Crystal record: HfGeTiO6 (P3m1)

This crystal was derived from HfZrTiO6 (P3m1; itself made from HfO2 by substitution) by replacing Zr by Ge.

Quantum ESPRESSO relaxed the cell in LDA, with GBRV 1.5 ultrasoft LDA pseudopotentials, cutoffs of 45 Ry for the orbitals and 360 Ry for the density, and Gaussian smearing of 0.1 eV. A copy was also relaxed with the machine-learned potential MACE-MPA-0.

Computing times, on virtual CPUs of a shared server
Method | k-points | One run
LDA (Quantum ESPRESSO) | 10×10×4 | 2.3 min on 4 CPUs
MACE-MPA-0 | n/a | under 1 s on 1 CPU
One run is the wall time to compute the 9-atom cell from scratch, at fixed geometry with those k-points, plus any analysis of its bands, orbitals and charges, which differs between methods.

A machine-learned potential finds that this structure, once disturbed, distorts and gains at least 303 meV per atom.

The crystal is trigonal, P3m1 (No. 156), with a = 3.435 Å, c = 8.275 Å. Its sites are O 1a (0, 0, 0.755), 1c (2/3, 1/3, 0.930), 1c (2/3, 1/3, 0.399), 1b (1/3, 2/3, 0.568), 1b (1/3, 2/3, 0.092), 1a (0, 0, 0.248); Ti 1a (0, 0, 0.014); Ge 1b (1/3, 2/3, 0.326); Hf 1c (2/3, 1/3, 0.668). Hf has 8 O at 2.11 to 2.23 Å; Ti has 8 O at 1.94 to 2.14 Å; Ge has 8 O at 1.94 to 2.09 Å.

Property | LDA | MACE-MPA-0
Band gap (eV) | 1.54 | n/a
Formation energy (eV/atom) | −2.811 | n/a
Volume per atom (Å³) | 9.40 | 9.85

In LDA the gap is nearly direct; the valence edge is mainly O p; the conduction edge is mainly Ti d.

At 0 K, MACE-MPA-0 finds it unstable, with imaginary vibration at the zone centre (down to 29i cm⁻¹).